Relaxed structures: Ti3Sn

In Ti3Sn, one Sn atom in 8 was replaced by Cu or Zn. All runs used one cell of 32 atoms, in which the atoms and the lattice relaxed.

Cu substituting for Sn in Ti3Sn (Pm-3m), 1 in 8, relaxed in r2SCAN:
{"group": "Pm-3m", "cell": {"a": 8.258}, "sites": [["Cu", "1a", 0, 0, 0], ["Sn", "1b", 0.5, 0.5, 0.5], ["Sn", "3c", 0, 0.5, 0.5], ["Sn", "3d", 0, 0, 0.5], ["Ti", "12i", 0, 0.2451, 0.2451], ["Ti", "12j", 0.2493, 0.2493, 0.5]]}

Cu substituting for Sn in Ti3Sn (Pm-3m), 1 in 8, relaxed in PBEsol:
{"group": "Pm-3m", "cell": {"a": 8.175}, "sites": [["Cu", "1a", 0, 0, 0], ["Sn", "1b", 0.5, 0.5, 0.5], ["Sn", "3c", 0, 0.5, 0.5], ["Sn", "3d", 0, 0, 0.5], ["Ti", "12i", 0, 0.2446, 0.2446], ["Ti", "12j", 0.2487, 0.2487, 0.5]]}

Cu substituting for Sn in Ti3Sn (Pm-3m), 1 in 8, relaxed in HISS:
{"group": "Pm-3m", "cell": {"a": 8.239}, "sites": [["Cu", "1a", 0, 0, 0], ["Sn", "1b", 0.5, 0.5, 0.5], ["Sn", "3c", 0, 0.5, 0.5], ["Sn", "3d", 0, 0, 0.5], ["Ti", "12i", 0, 0.2469, 0.2469], ["Ti", "12j", 0.2489, 0.2489, 0.5]]}

Cu substituting for Sn in Ti3Sn (Pm-3m), 1 in 8, relaxed in HSE06:
{"group": "Pm-3m", "cell": {"a": 8.246}, "sites": [["Cu", "1a", 0, 0, 0], ["Sn", "1b", 0.5, 0.5, 0.5], ["Sn", "3c", 0, 0.5, 0.5], ["Sn", "3d", 0, 0, 0.5], ["Ti", "12i", 0, 0.2467, 0.2467], ["Ti", "12j", 0.2494, 0.2494, 0.5]]}

Zn substituting for Sn in Ti3Sn (Pm-3m), 1 in 8, relaxed in r2SCAN:
{"group": "Pm-3m", "cell": {"a": 8.27}, "sites": [["Sn", "1b", 0.5, 0.5, 0.5], ["Sn", "3c", 0, 0.5, 0.5], ["Sn", "3d", 0, 0, 0.5], ["Ti", "12i", 0, 0.2457, 0.2457], ["Ti", "12j", 0.2491, 0.2491, 0.5], ["Zn", "1a", 0, 0, 0]]}

Zn substituting for Sn in Ti3Sn (Pm-3m), 1 in 8, relaxed in PBEsol:
{"group": "Pm-3m", "cell": {"a": 8.188}, "sites": [["Sn", "1b", 0.5, 0.5, 0.5], ["Sn", "3c", 0, 0.5, 0.5], ["Sn", "3d", 0, 0, 0.5], ["Ti", "12i", 0, 0.245, 0.245], ["Ti", "12j", 0.2486, 0.2486, 0.5], ["Zn", "1a", 0, 0, 0]]}

Zn substituting for Sn in Ti3Sn (Pm-3m), 1 in 8, relaxed in HISS:
{"group": "Pm-3m", "cell": {"a": 8.25}, "sites": [["Sn", "1b", 0.5, 0.5, 0.5], ["Sn", "3c", 0, 0.5, 0.5], ["Sn", "3d", 0, 0, 0.5], ["Ti", "12i", 0, 0.2471, 0.2471], ["Ti", "12j", 0.2495, 0.2495, 0.5], ["Zn", "1a", 0, 0, 0]]}

Zn substituting for Sn in Ti3Sn (Pm-3m), 1 in 8, relaxed in HSE06:
{"group": "Pm-3m", "cell": {"a": 8.258}, "sites": [["Sn", "1b", 0.5, 0.5, 0.5], ["Sn", "3c", 0, 0.5, 0.5], ["Sn", "3d", 0, 0, 0.5], ["Ti", "12i", 0, 0.247, 0.247], ["Ti", "12j", 0.2496, 0.2496, 0.5], ["Zn", "1a", 0, 0, 0]]}
